Computed properties of WZr2S3Se3 (P3m1)

This crystal was derived from TiSn2S3Se3 (P3m1; itself made from SnSSe by substitution) by replacing Sn by Zr, then replacing Ti by W.

The geometry is from r2SCAN+rVV10 (our DFT code, 500 eV cutoff) under symmetry constraints. Values from rVV10 (our DFT code) follow a separate relaxation.

Computing times, on virtual CPUs of a shared AMD EPYC server
Method | k-points | One run
r2SCAN+rVV10 (our DFT code) | 10×10×2 | 70 s on 1 CPU
rVV10 (our DFT code) | 10×10×2 | 31 s on 1 CPU
LAK (VASP) | 10×10×2 | not given
TASK (VASP) | 10×10×2 | not given
HSE06 (our DFT code) | 10×10×2 | 60 s on 6 CPUs
MN12-SX (VASP) | 6×6×1 | not given
One run is the wall time to compute the 9-atom cell from scratch, at fixed geometry with those k-points, plus any analysis of its bands, orbitals and charges, which differs between methods.

A machine-learned potential finds that this structure, once disturbed, distorts and gains at least 53 meV per atom. The formation energy's elemental references include the S8 molecule. The density of states is a broadened average over interpolated bands, and can be 20% or more from the value at the Fermi level itself.

Property | r2SCAN+rVV10 | rVV10
Formation energy (eV/atom) | −1.242 | −1.084
Volume per atom (Å³) | 22.41 | 22.89
Bulk modulus (GPa) | n/a | 40
Density of states at E_F (states/eV per atom) | 0.22 | 0.26
Shear modulus (GPa) | n/a | 26
Highest phonon at Γ (cm⁻¹) | 348 | 327

It has no band gap in r2SCAN+rVV10, and the states at the Fermi level are mainly W d and Zr d. It has none in HSE06 either.

At 0 K, r2SCAN+rVV10 finds no imaginary vibration at the zone centre.

data_WZr2S3Se3
_symmetry_space_group_name_H-M 'P3m1'
_symmetry_Int_Tables_number 156
_cell_length_a 3.596
_cell_length_b 3.596
_cell_length_c 18.002
_cell_angle_alpha 90
_cell_angle_beta 90
_cell_angle_gamma 120
loop_
_atom_site_label
_atom_site_fract_x
_atom_site_fract_y
_atom_site_fract_z
S1 0.6667 0.3333 0.0878
S2 0.6667 0.3333 0.4124
S3 0.6667 0.3333 0.7476
W1 0.3333 0.6667 0.3389
Se1 0 0 0.2522
Se2 0 0 0.5738
Se3 0 0 0.9138
Zr1 0.3333 0.6667 0.0066
Zr2 0.3333 0.6667 0.6668